Relaxed structures: SiC

The amount of Ga in SiC was varied, by putting it in place of one Si atom (site 2 of 7) in cells of 42 and 14 atoms. In each cell the atoms and the lattice relaxed.

Ga substituting for Si (site 2 of 7) in SiC (R3m), 14.3% Ga, relaxed in PBEsol (VASP):
14
Lattice="-1.5451 2.6762 0 1.5451 2.6762 0 -1.5451 -0.8921 -17.966" pbc="T T T"
Si 0 1.784 -17.856
C -1.545 2.676 -17.215
Si -1.545 2.676 -15.325
C -1.545 0.892 -14.703
Si -1.545 0.892 -12.805
C -1.545 2.676 -12.179
Si -1.545 2.676 -10.285
C 0 1.784 -9.665
Si 0 1.784 -7.767
C 0 3.568 -7.153
Si 0 3.568 -5.243
C 0 1.784 -4.641
Ga 0 1.784 -2.653
C -1.545 2.676 -1.744
